Relaxed structures: MoTe2

A second layer was laid on a sheet of MoTe2, in different stackings. The atoms and the in-plane lattice relaxed, and the threefold axis kept the layers from sliding.

A sheet of MoTe2, relaxed in PBE+D3(BJ) (VASP):
3
Lattice="1.751 3.0329 0 -3.5021 0 0 0 0 16.6" pbc="T T F"
Te 0 2.022 6.481
Mo 0 0 8.3
Te 0 2.022 10.119

A sheet of MoTe2, two layers, parallel, Te over Te, relaxed in PBE+D3(BJ) (VASP):
6
Lattice="1.7489 3.0291 0 -3.4977 0 0 0 0 23.933" pbc="T T F"
Te 0 0 6.33
Mo -1.749 1.01 8.149
Te 0 0 9.969
Te 0 0 13.964
Mo -1.749 1.01 15.784
Te 0 0 17.603

A sheet of MoTe2, two layers, turned 180°, Te over Mo, relaxed in PBE+D3(BJ) (VASP):
6
Lattice="1.7491 3.0296 0 -3.4983 0 0 0 0 23.233" pbc="T T F"
Te 0 0 6.37
Mo -1.749 1.01 8.188
Te 0 0 10.008
Te -1.749 1.01 13.225
Mo 0 0 15.045
Te -1.749 1.01 16.863

A sheet of MoTe2, two layers, turned 180°, Te over Te, relaxed in PBE+D3(BJ) (VASP):
6
Lattice="1.7488 3.0291 0 -3.4977 0 0 0 0 23.933" pbc="T T F"
Te 0 0 6.346
Mo -1.749 1.01 8.165
Te 0 0 9.985
Te 0 0 13.948
Mo 0 2.019 15.768
Te 0 0 17.587

A sheet of MoTe2, two layers, turned 180°, Te over a hollow, relaxed in PBE+D3(BJ) (VASP):
6
Lattice="1.7523 3.0351 0 -3.5046 0 0 0 0 23.233" pbc="T T F"
Te 0 0 6.294
Mo -1.752 1.012 8.112
Te 0 0 9.926
Te 0 2.023 13.307
Mo -1.752 1.012 15.121
Te 0 2.023 16.939
